Crystal record: Hg2Zn3Se4Te (Imm2)

The starting structure is that of ZnSe (F-43m), with 1/5 of the Se replaced by Te and 2/5 of the Zn replaced by Hg in one ordered arrangement.

r2SCAN: meta-GGA DFT (VASP), gave the structure
HSE06: hybrid DFT (VASP), at the r2SCAN geometry
PBEsol: plane-wave DFT (VASP), relaxed for itself
MACE-MPA-0: machine-learned potential, relaxed for itself

Computing times, on virtual CPUs of a shared AMD EPYC server
Method | k-points | One run
r2SCAN (VASP) | 8×8×8 | 6.4 min on 16 CPUs
PBEsol (VASP) | 8×8×8 | 2.9 min on 8 CPUs
HSE06 (VASP) | 4×4×4 | 50 min on 16 CPUs
MACE-MPA-0 | n/a | under 1 s on 1 CPU
One run is the wall time to compute the 10-atom cell from scratch, at fixed geometry with those k-points, plus any analysis of its bands, orbitals and charges, which differs between methods.

Spin-orbit coupling is left out of the properties listed below, though the crystal holds Hg and Te.

The crystal is orthorhombic (Imm2). Its primitive cell in extended XYZ format, in Å:
10
Lattice="0 -4.2061 0 -4.1864 0 0 2.0932 -2.1031 -15.03" pbc="T T T"
Zn -2.093 -2.103 -3.414
Zn 0 -4.206 -6.108
Zn -2.093 -2.103 -8.782
Se 0 -2.103 -4.77
Se -2.093 -4.206 -7.446
Se 0 -2.103 -10.103
Se -2.093 -4.206 -13.395
Te -2.093 -4.206 -1.861
Hg 0 -4.206 -0.007
Hg 0 -4.206 -11.748

Band gap (eV): r2SCAN gives 0.20, HSE06 gives 0.66, PBEsol gives 0.00
Formation energy (eV/atom): r2SCAN gives −0.542, PBEsol gives −0.420, MACE-MPA-0 gives −0.469
Volume per atom (Å³): r2SCAN gives 26.47, PBEsol gives 25.97, MACE-MPA-0 gives 27.60
Bulk modulus (GPa): MACE-MPA-0 gives 47

The r2SCAN gap is so narrow that the bands may be crossed or inverted.

At 0 K, MACE-MPA-0 finds no imaginary vibration in a supercell of 40 atoms.